HfTa3Pd2Sb6 (Fmm2)

HfTa3Pd2Sb6 was modelled from Zr2PdSb3 (P-4m2) by replacing Zr by Ta, then replacing 25% of the Ta by Hf in an ordered pattern.

How was it computed?
Structure relaxed by r2SCAN in a DFT program. Relaxed separately: the hybrid HSE06 and PBEsol.

Computing times, on virtual CPUs of a shared AMD EPYC server
Method | k-points | One run
r2SCAN | 6×6×6 | 3.2 min on 1 CPU
PBEsol | 6×6×6 | 1.8 min on 1 CPU
r2SCAN+SOC | 6×6×6 | 2 min on 4 CPUs
HSE06 | 6×6×6 | 1.9 min on 12 CPUs
HISS | 6×6×6 | 98 s on 12 CPUs
One run is the wall time to compute the 12-atom cell from scratch, at fixed geometry with those k-points, plus any analysis of its bands, orbitals and charges, which differs between methods.

HSE06 tends to make a metal's bands too wide and its moments too large, so a GGA is often nearer to measurement. The density of states is a broadened average over interpolated bands, and can be 20% or more from the value at the Fermi level itself.

Where are the atoms?
The crystal is orthorhombic (Fmm2). Its primitive cell in extended XYZ format, in Å:
12
Lattice="3.8897 -3.8267 0 3.8897 3.8267 0 -3.8897 0 8.3728" pbc="T T T"
Hf 3.89 1.913 2.186
Ta 3.89 -1.913 2.207
Ta -1.945 0 6.188
Ta 1.945 0 6.188
Pd 3.89 -0.019 8.31
Pd 0 0.019 8.31
Sb 1.905 -1.913 8.363
Sb -1.905 -1.913 8.363
Sb 0 -1.913 5.237
Sb 0 1.913 5.188
Sb 5.834 0 3.221
Sb 1.945 0 3.221

What is known of its stability?
At 0 K, r2SCAN finds no imaginary vibration at the zone centre. Its r2SCAN energy of mixing from Ta2PdSb3 and Hf2PdSb3 in the P-4m2 structure is +7 meV/atom.

What does the calculation predict?
Property | Method and value
Formation energy (eV/atom) | r2SCAN gives −0.225, HSE06 gives −0.317, PBEsol gives −0.253
Volume per atom (Å³) | r2SCAN gives 20.77, HSE06 gives 20.55, PBEsol gives 20.28
Bulk modulus (GPa) | PBEsol gives 136
Density of states within 0.4 eV of E_F (states/eV per atom) | r2SCAN gives 0.55, HSE06 gives 0.47, PBEsol gives 0.59
Shear modulus (GPa) | PBEsol gives 52
Debye temperature from elasticity (K) | PBEsol gives 263

It has no band gap in r2SCAN. It has none in HSE06 or HISS either.